Relaxed structures: RbCaCl3

One point defect at a time was put into RbCaCl3: Cl vacancy; Rb vacancy; Rb interstitial. The perfect cell has 30 atoms. Its lattice was held, and the atoms relaxed.

RbCaCl3 (R3c), relaxed in r2SCAN:
{"group": "R3c", "cell": {"a": 7.602, "c": 18.196}, "sites": [["Ca", "6a", 0, 0, 0.2477], ["Cl", "18b", 0.1041, 0.3337, 0.3308], ["Rb", "6a", 0, 0, 0.4985]]}

RbCaCl3 (R3c), relaxed in PBEsol:
{"group": "R3c", "cell": {"a": 7.531, "c": 18.026}, "sites": [["Ca", "6a", 0, 0, 0.2476], ["Cl", "18b", 0.1019, 0.3343, 0.3303], ["Rb", "6a", 0, 0, 0.4998]]}

RbCaCl3 (R3c), relaxed in r2SCAN+D4:
{"group": "R3c", "cell": {"a": 7.581, "c": 18.089}, "sites": [["Ca", "6a", 0, 0, 0.2477], ["Cl", "18b", 0.1027, 0.3336, 0.3308], ["Rb", "6a", 0, 0, 0.4984]]}

A neutral Cl vacancy in RbCaCl3 (R3c), 30-atom cell, spin-polarized, relaxed in r2SCAN:
29
Lattice="-3.8011 6.5836 0 3.8011 6.5836 0 0 0 -18.1964" pbc="T T T"
Cl -1.499 2.873 -17.987
Ca 0 8.728 -16.725
Cl -2.329 8.026 -15.495
Rb -0.104 4.394 -15.203
Cl 0.225 10.982 -15.217
Cl 1.47 7.35 -14.906
Ca -0.002 0.053 -13.685
Cl -1.507 5.895 -12.424
Cl -0.22 2.283 -12.107
Rb 0.12 8.874 -12.107
Cl 2.334 5.21 -11.899
Ca 0.023 4.568 -10.61
Cl 0.262 6.915 -9.27
Rb -0.046 0.243 -9.185
Cl -2.197 3.877 -9.173
Cl 1.547 3.212 -8.802
Ca 0.004 8.997 -7.501
Cl 2.222 7.965 -6.268
Rb -0.075 4.374 -6.093
Cl -1.578 7.373 -5.958
Ca 0.005 12.941 -4.713
Cl 1.549 5.575 -3.401
Cl 0.26 1.878 -2.967
Cl -2.198 4.91 -3.026
Rb -0.047 8.537 -3.037
Ca 0.026 4.211 -1.599
Cl -1.459 10.143 -0.327
Rb -3.677 6.487 -0.11
Cl -0.217 6.487 -0.091

A neutral Cl vacancy in RbCaCl3 (R3c), 30-atom cell, spin-polarized, relaxed in PBEsol:
29
Lattice="-3.7655 6.522 0 3.7655 6.522 0 0 0 -18.0259" pbc="T T T"
Cl -1.467 2.838 -17.805
Ca 0.001 8.65 -16.569
Cl -2.319 7.967 -15.355
Rb -0.116 4.354 -15.062
Cl 0.242 10.882 -15.077
Cl 1.443 7.268 -14.758
Ca -0.001 0.05 -13.556
Cl -1.475 5.844 -12.321
Cl -0.234 2.253 -11.986
Rb 0.136 8.783 -11.998
Cl 2.331 5.139 -11.779
Ca 0.024 4.519 -10.512
Cl 0.276 6.858 -9.206
Rb -0.066 0.234 -9.091
Cl -2.185 3.856 -9.083
Cl 1.516 3.174 -8.701
Ca 0.003 8.898 -7.444
Cl 2.206 7.893 -6.215
Rb -0.089 4.331 -6.032
Cl -1.558 7.299 -5.897
Ca 0.004 12.834 -4.657
Cl 1.519 5.533 -3.383
Cl -2.185 4.85 -3.002
Rb -0.066 8.464 -3.018
Cl 0.275 1.855 -2.921
Ca 0.027 4.177 -1.581
Cl -1.427 10.068 -0.335
Rb -3.624 6.434 -0.105
Cl -0.232 6.433 -0.093

A neutral Cl vacancy in RbCaCl3 (R3c), 30-atom cell, spin-polarized, relaxed in r2SCAN+D4:
29
Lattice="-3.7905 6.5654 0 3.7905 6.5654 0 0 0 -18.0893" pbc="T T T"
Cl -1.489 2.849 -17.876
Ca -0.003 8.699 -16.626
Cl -2.334 8.011 -15.413
Rb -0.104 4.381 -15.114
Cl 0.226 10.949 -15.124
Cl 1.453 7.319 -14.81
Ca -0.004 0.058 -13.605
Cl -1.496 5.897 -12.355
Cl -0.226 2.288 -12.039
Rb 0.119 8.858 -12.037
Cl 2.337 5.194 -11.821
Ca 0.023 4.567 -10.545
Cl 0.27 6.913 -9.217
Rb -0.045 0.254 -9.133
Cl -2.195 3.888 -9.115
Cl 1.541 3.209 -8.745
Ca 0.005 8.988 -7.446
Cl 2.221 7.95 -6.23
Rb -0.075 4.363 -6.058
Cl -1.568 7.347 -5.923
Ca 0.005 12.889 -4.696
Cl 1.542 5.555 -3.386
Cl -2.196 4.874 -3.014
Rb -0.046 8.501 -3.016
Cl 0.268 1.855 -2.946
Ca 0.025 4.187 -1.592
Cl -1.448 10.118 -0.331
Rb -3.668 6.461 -0.111
Cl -0.224 6.46 -0.091

A neutral Rb vacancy in RbCaCl3 (R3c), 30-atom cell, spin-polarized, relaxed in r2SCAN:
29
Lattice="-3.8011 6.5836 0 3.8011 6.5836 0 0 0 -18.1964" pbc="T T T"
Ca 0 8.778 -16.695
Rb 0 4.389 -15.296
Cl 1.58 7.311 -15.064
Cl -2.06 8.143 -15.064
Cl 0.48 10.88 -15.064
Ca 0 0 -13.716
Rb 0 8.778 -12.177
Cl -0.459 2.175 -12.145
Cl 2.146 5.099 -12.145
Cl -1.688 5.893 -12.145
Ca 0 4.389 -10.664
Rb 0 0 -9.141
Cl 1.672 2.896 -9.143
Cl -2.129 3.688 -9.143
Cl 0.457 6.583 -9.143
Ca 0 8.778 -7.623
Rb 0 4.389 -6.105
Cl -1.692 7.278 -6.142
Cl 2.145 8.063 -6.142
Cl -0.453 10.994 -6.142
Ca 0 0 -4.569
Cl 0.474 2.284 -3.214
Cl -2.06 5.031 -3.214
Cl 1.586 5.852 -3.214
Rb 0 8.778 -2.973
Ca 0 4.389 -1.584
Cl -0.361 6.588 -0.047
Cl 2.078 9.561 -0.047
Cl -1.717 10.186 -0.047

A neutral Rb vacancy in RbCaCl3 (R3c), 30-atom cell, spin-polarized, relaxed in PBEsol:
29
Lattice="-3.7655 6.522 0 3.7655 6.522 0 0 0 -18.0259" pbc="T T T"
Ca 0 8.696 -16.535
Rb 0 4.348 -15.24
Cl 1.547 7.228 -14.905
Cl -2.045 8.09 -14.905
Cl 0.497 10.77 -14.905
Ca 0 0 -13.586
Rb 0 8.696 -12.086
Cl -0.466 2.142 -12.013
Cl 2.143 5.047 -12.013
Cl -1.677 5.855 -12.013
Ca 0 4.348 -10.564
Rb 0 0 -9.067
Cl 1.647 2.856 -9.056
Cl -2.116 3.667 -9.056
Cl 0.468 6.521 -9.056
Ca 0 8.696 -7.553
Cl -1.679 7.197 -6.098
Cl 2.137 7.992 -6.098
Cl -0.459 10.899 -6.098
Rb 0 4.348 -6.031
Ca 0 0 -4.527
Cl 0.487 2.271 -3.2
Cl -2.042 4.965 -3.2
Cl 1.556 5.808 -3.2
Rb 0 8.696 -2.882
Ca 0 4.348 -1.574
Cl -1.712 2.97 -0.039
Cl 2.049 3.554 -0.039
Cl -0.337 6.52 -0.039

A neutral Rb vacancy in RbCaCl3 (R3c), 30-atom cell, spin-polarized, relaxed in r2SCAN+D4:
29
Lattice="-3.7905 6.5654 0 3.7905 6.5654 0 0 0 -18.0893" pbc="T T T"
Ca 0 8.754 -16.612
Rb 0 4.377 -15.239
Cl 1.566 7.278 -14.98
Cl -2.061 8.136 -14.98
Cl 0.495 10.848 -14.98
Ca 0 0 -13.649
Cl -0.463 2.163 -12.07
Cl 2.148 5.083 -12.07
Cl -1.686 5.884 -12.07
Rb 0 8.754 -12.111
Ca 0 4.377 -10.603
Rb 0 0 -9.084
Cl 1.663 2.88 -9.088
Cl -2.127 3.685 -9.088
Cl 0.465 6.565 -9.088
Ca 0 8.754 -7.572
Rb 0 4.377 -6.063
Cl -1.687 7.247 -6.107
Cl 2.148 8.046 -6.107
Cl -0.461 10.968 -6.107
Ca 0 0 -4.528
Cl 0.493 2.283 -3.194
Cl -2.06 4.997 -3.194
Cl 1.567 5.851 -3.194
Rb 0 8.754 -2.931
Ca 0 4.377 -1.562
Cl -0.431 6.567 -0.045
Cl 2.109 9.474 -0.045
Cl -1.678 10.22 -0.045

A neutral Rb interstitial in RbCaCl3 (R3c), 30-atom cell, relaxed in r2SCAN:
31
Lattice="-3.8011 6.5836 0 3.8011 6.5836 0 0 0 -18.1964" pbc="T T T"
Cl -0.336 6.395 -18.122
Ca 0.097 8.681 -16.776
Cl -2.223 8.044 -15.542
Rb 0.012 4.332 -15.433
Cl 0.388 10.914 -15.28
Cl 1.625 7.252 -15.076
Ca -3.687 6.601 -13.829
Cl -1.287 5.874 -12.712
Cl -0.086 2.41 -12.444
Rb 0.368 8.965 -12.43
Cl 2.596 5.288 -11.804
Ca 0.106 4.562 -10.765
Rb -2.67 7.146 -10.229
Cl 0.34 7.02 -9.548
Cl -2.201 3.956 -9.158
Cl 1.474 3.283 -8.8
Rb 2.857 5.956 -8.108
Ca -0.091 8.843 -7.575
Cl -1.977 7.057 -6.552
Rb -0.266 4.23 -5.955
Cl 1.851 7.918 -5.886
Cl -0.523 10.715 -5.626
Ca -3.755 6.577 -4.507
Cl 0.64 2.328 -3.309
Cl -1.903 5.217 -3.079
Rb 0.164 8.821 -2.911
Cl 1.903 6.05 -2.749
Ca 0.164 4.341 -1.58
Cl -1.465 10.129 -0.21
Cl -1.526 2.785 -0.086
Rb -3.661 6.469 -0.044

A neutral Rb interstitial in RbCaCl3 (R3c), 30-atom cell, relaxed in PBEsol:
31
Lattice="-3.7655 6.522 0 3.7655 6.522 0 0 0 -18.0259" pbc="T T T"
Cl -0.35 6.318 -17.938
Ca 0.096 8.592 -16.62
Cl -2.221 7.98 -15.407
Rb -0.003 4.291 -15.287
Cl 0.391 10.806 -15.131
Cl 1.598 7.172 -14.924
Ca -3.653 6.537 -13.696
Cl -1.268 5.829 -12.595
Cl -0.086 2.39 -12.327
Rb 0.382 8.888 -12.311
Cl 2.585 5.233 -11.675
Ca 0.107 4.522 -10.663
Rb -2.636 7.084 -10.136
Cl 0.341 6.96 -9.464
Cl -2.18 3.92 -9.068
Cl 1.452 3.251 -8.71
Rb 2.82 5.896 -8.027
Ca -0.096 8.759 -7.503
Cl -1.965 6.98 -6.509
Rb -0.293 4.179 -5.914
Cl 1.827 7.842 -5.828
Cl -0.524 10.616 -5.571
Ca -3.718 6.519 -4.466
Cl 0.655 2.322 -3.304
Cl -1.883 5.162 -3.059
Rb 0.172 8.756 -2.886
Cl 1.892 6.022 -2.702
Ca 0.169 4.298 -1.57
Cl -1.431 10.037 -0.224
Cl -1.5 2.744 -0.083
Rb -3.629 6.405 -0.032
